Magnetic moments of Nd11Mn4In9 (Cmmm)

The starting structure is that of Gd11Ni4In9 (Cmmm), with Gd replaced by Nd, and Ni replaced by Mn.

Method
VASP relaxed the atoms and the lattice in PBE, with PBE PAW potentials (Mn_pv, In_d, Nd_3), a 520 eV cutoff, Gaussian smearing of 0.1 eV and 2×2×7 k-points along the computed cell's own vectors. The spins are collinear and spin–orbit coupling is left out, so no moment has an orbital part. An atom's moment is the part within a sphere round it, so the atoms' moments needn't add up to the cell's. In a test, such moments on V to Ni lay typically 0.2 to 0.4 μB from measured ordered moments. In a test, a search of spin orders like the one below ended with antiparallel spins for three in four known antiferromagnets, and with parallel ones for seven in eight ferromagnets.

Computing times, on virtual CPUs of a shared server
Method | k-points | Work | Runs | Total CPU time
PBE (VASP) | 2×2×7 | 1 cell of 24 atoms, relaxed | 8 | 16 h
A total includes any relaxation, mostly from another method's geometry, and further runs for band edges, spin states, other properties or references, whose cells and meshes can differ.

The 4f electrons of Nd are frozen in the core, as in Nd³⁺, so no computed moment includes theirs. By Hund's rules the free ion has 3.27 μB, from spin and orbit together, and a crystal's field can lower that. The PBE formation energy is against the pure elements, each relaxed by the same method, and has no fitted corrections. In a test on known compounds, such values lay typically 0.05 eV per atom from measured enthalpies, and over 0.18 in one case of ten. It doesn't show whether the crystal is stable against other compounds.

Results
Property | Method and value
Net spin moment of the 24-atom cell, without the 4f electrons of Nd | PBE gives 11.03 μB
Formation energy | PBE gives −0.278 eV/atom
Volume | PBE gives 26.82 Å³ per atom

In PBE the state given has parallel spins, and no gap or one of under 0.1 eV. Its spins started with sizes of 4 μB on Mn. The crystal was first relaxed from a start with parallel spins, and two other patterns of signs were then tried at that geometry. The first state is the one given. The nearest other had antiparallel spins that cancel, and lay 25 meV per atom of Mn above it. An order that wasn't tried may lie lower. The relaxation kept the symmetry of the atoms and their starting spins. Any distortions of under 0.02 Å were then averaged out.

Structure
The crystal is orthorhombic (Cmmm). Its 24-atom cell in POSCAR format:
Nd11Mn4In9
1.0
7.4876 -11.2148 0
7.4876 11.2148 0
0 0 3.8321
Mn In Nd
4 9 11
Direct
0.4495 0.2505 0.5
0.5505 0.7495 0.5
0.2505 0.4495 0.5
0.7495 0.5505 0.5
0.3703 0.8375 0.5
0.6297 0.1625 0.5
0.8375 0.3703 0.5
0.1625 0.6297 0.5
0.2199 0.0781 0.5
0.7801 0.9219 0.5
0.0781 0.2199 0.5
0.9219 0.7801 0.5
0.5 0.5 0.5
0.4132 0.0697 0
0.5868 0.9303 0
0.0697 0.4132 0
0.9303 0.5868 0
0.1627 0.8373 0
0.8373 0.1627 0
0.3715 0.6285 0
0.6285 0.3715 0
0.3066 0.3066 0
0.6934 0.6934 0
0 0 0

Spin moments in μB, without the 4f electrons of Nd, in the same order of atoms:
PBE: 3.24 3.24 3.24 3.24 −0.01 −0.01 −0.01 −0.01 −0.01 −0.01 −0.01 −0.01 −0.03 −0.14 −0.14 −0.14 −0.14 −0.02 −0.02 −0.18 −0.18 −0.18 −0.18 0.00